Relaxed structures: Hg3In2S6

A uniaxial stress strained Hg3In2S6 along [11-20]. Positive strain is tensile. The atoms and the rest of the lattice relaxed, so that the only stress is the imposed one.

Hg3In2S6 (P3m1), unstable to distortion according to a learned potential, relaxed in vdW-DF2 (SIESTA):
{"group": "P3m1", "cell": {"a": 4.279, "c": 19.798}, "sites": [["Hg", "1b", "1/3", "2/3", 0.3741], ["Hg", "1c", "2/3", "1/3", 0.1905], ["Hg", "1c", "2/3", "1/3", 0.7808], ["In", "1a", 0, 0, 0.5789], ["In", "1b", "1/3", "2/3", 0.9681], ["S", "1b", "1/3", "2/3", 0.1451], ["S", "1b", "1/3", "2/3", 0.513], ["S", "1b", "1/3", "2/3", 0.8352], ["S", "1c", "2/3", "1/3", 0.0099], ["S", "1c", "2/3", "1/3", 0.3298], ["S", "1c", "2/3", "1/3", 0.6504]]}

Hg3In2S6 (P3m1), +1% uniaxial strain along [11-20], relaxed in rev-vdW-DF2 (VASP):
{"group": "Cm", "cell": {"a": 7.101, "b": 4.158, "c": 18.927, "beta": 90.09}, "sites": [["Hg", "2a", 0.1669, 0.5, 0.8111], ["Hg", "2a", 0.1702, 0.5, 0.2178], ["Hg", "2a", 0.3307, 0, 0.6263], ["In", "2a", 0.3344, 0, 0.0282], ["In", "2a", 0.4986, 0.5, 0.4207], ["S", "2a", 0.1658, 0.5, 0.3495], ["S", "2a", 0.1673, 0.5, 0.6715], ["S", "2a", 0.1696, 0.5, 0.9904], ["S", "2a", 0.3308, 0, 0.8591], ["S", "2a", 0.3323, 0, 0.4869], ["S", "2a", 0.3334, 0, 0.1629]]}

Hg3In2S6 (P3m1), +1% uniaxial strain along [11-20], relaxed in vdW-DF2 (SIESTA):
{"group": "Cm", "cell": {"a": 7.368, "b": 4.322, "c": 19.753, "beta": 90.22}, "sites": [["Hg", "2a", 0.166, 0.5, 0.8099], ["Hg", "2a", 0.175, 0.5, 0.2189], ["Hg", "2a", 0.3297, 0, 0.6262], ["In", "2a", 0.3357, 0, 0.0315], ["In", "2a", 0.4959, 0.5, 0.4211], ["S", "2a", 0.1639, 0.5, 0.3495], ["S", "2a", 0.1666, 0.5, 0.6703], ["S", "2a", 0.1708, 0.5, 0.9902], ["S", "2a", 0.3299, 0, 0.855], ["S", "2a", 0.3302, 0, 0.4871], ["S", "2a", 0.3364, 0, 0.1648]]}

Hg3In2S6 (P3m1), +2% uniaxial strain along [11-20], relaxed in rev-vdW-DF2 (VASP):
{"group": "Cm", "cell": {"a": 7.078, "b": 4.199, "c": 18.822, "beta": 90.16}, "sites": [["Hg", "2a", 0.1669, 0.5, 0.8121], ["Hg", "2a", 0.1733, 0.5, 0.2167], ["Hg", "2a", 0.3283, 0, 0.6269], ["In", "2a", 0.3354, 0, 0.0267], ["In", "2a", 0.4976, 0.5, 0.4205], ["S", "2a", 0.1653, 0.5, 0.3493], ["S", "2a", 0.1678, 0.5, 0.6719], ["S", "2a", 0.1726, 0.5, 0.991], ["S", "2a", 0.3282, 0, 0.86], ["S", "2a", 0.3314, 0, 0.4869], ["S", "2a", 0.3333, 0, 0.1625]]}

Hg3In2S6 (P3m1), +2% uniaxial strain along [11-20], relaxed in vdW-DF2 (SIESTA):
{"group": "Cm", "cell": {"a": 7.33, "b": 4.365, "c": 19.687, "beta": 90.45}, "sites": [["Hg", "2a", 0.1632, 0.5, 0.8104], ["Hg", "2a", 0.1822, 0.5, 0.2184], ["Hg", "2a", 0.3275, 0, 0.6266], ["In", "2a", 0.3376, 0, 0.0308], ["In", "2a", 0.493, 0.5, 0.421], ["S", "2a", 0.1622, 0.5, 0.3494], ["S", "2a", 0.1679, 0.5, 0.6704], ["S", "2a", 0.1745, 0.5, 0.9905], ["S", "2a", 0.3249, 0, 0.8552], ["S", "2a", 0.3279, 0, 0.487], ["S", "2a", 0.339, 0, 0.1647]]}

Hg3In2S6 (P3m1), +3% uniaxial strain along [11-20], relaxed in rev-vdW-DF2 (VASP):
{"group": "Cm", "cell": {"a": 7.048, "b": 4.24, "c": 18.74, "beta": 90.25}, "sites": [["Hg", "2a", 0.1662, 0.5, 0.8127], ["Hg", "2a", 0.1771, 0.5, 0.2158], ["Hg", "2a", 0.3255, 0, 0.6273], ["In", "2a", 0.3368, 0, 0.0256], ["In", "2a", 0.4964, 0.5, 0.4203], ["S", "2a", 0.1646, 0.5, 0.3492], ["S", "2a", 0.1681, 0.5, 0.6722], ["S", "2a", 0.1762, 0.5, 0.9916], ["S", "2a", 0.3252, 0, 0.8605], ["S", "2a", 0.3303, 0, 0.4869], ["S", "2a", 0.3336, 0, 0.1622]]}

Hg3In2S6 (P3m1), +3% uniaxial strain along [11-20], relaxed in vdW-DF2 (SIESTA):
{"group": "Cm", "cell": {"a": 7.289, "b": 4.407, "c": 19.615, "beta": 90.61}, "sites": [["Hg", "2a", 0.1614, 0.5, 0.8111], ["Hg", "2a", 0.1878, 0.5, 0.2177], ["Hg", "2a", 0.3231, 0, 0.6271], ["In", "2a", 0.3398, 0, 0.0299], ["In", "2a", 0.4922, 0.5, 0.4209], ["S", "2a", 0.1621, 0.5, 0.3492], ["S", "2a", 0.1671, 0.5, 0.6707], ["S", "2a", 0.1788, 0.5, 0.9906], ["S", "2a", 0.3202, 0, 0.8558], ["S", "2a", 0.327, 0, 0.4871], ["S", "2a", 0.3405, 0, 0.1644]]}

Hg3In2S6 (P3m1), +3% uniaxial strain along [11-20], other dimensions held, relaxed in rev-vdW-DF2 (VASP):
{"group": "Cm", "cell": {"a": 7.13, "b": 4.24, "c": 19.016, "beta": 90.0}, "sites": [["Hg", "2a", 0.1672, 0.5, 0.1881], ["Hg", "2a", 0.1727, 0.5, 0.7826], ["Hg", "2a", 0.3282, 0, 0.373], ["In", "2a", 0.3356, 0, 0.9719], ["In", "2a", 0.4976, 0.5, 0.5796], ["S", "2a", 0.1663, 0.5, 0.6506], ["S", "2a", 0.1677, 0.5, 0.3291], ["S", "2a", 0.1733, 0.5, 0.0081], ["S", "2a", 0.3278, 0, 0.1418], ["S", "2a", 0.3305, 0, 0.5138], ["S", "2a", 0.3331, 0, 0.837]]}

Hg3In2S6 (P3m1), +3% uniaxial strain along [11-20], other dimensions held, relaxed in vdW-DF2 (SIESTA):
{"group": "Cm", "cell": {"a": 7.411, "b": 4.407, "c": 19.797, "beta": 90.0}, "sites": [["Hg", "2a", 0.1659, 0.5, 0.1897], ["Hg", "2a", 0.1759, 0.5, 0.7816], ["Hg", "2a", 0.3287, 0, 0.373], ["In", "2a", 0.3374, 0, 0.9685], ["In", "2a", 0.4948, 0.5, 0.579], ["S", "2a", 0.165, 0.5, 0.6504], ["S", "2a", 0.1676, 0.5, 0.3305], ["S", "2a", 0.1746, 0.5, 0.0085], ["S", "2a", 0.3266, 0, 0.1465], ["S", "2a", 0.3278, 0, 0.5133], ["S", "2a", 0.3356, 0, 0.8347]]}
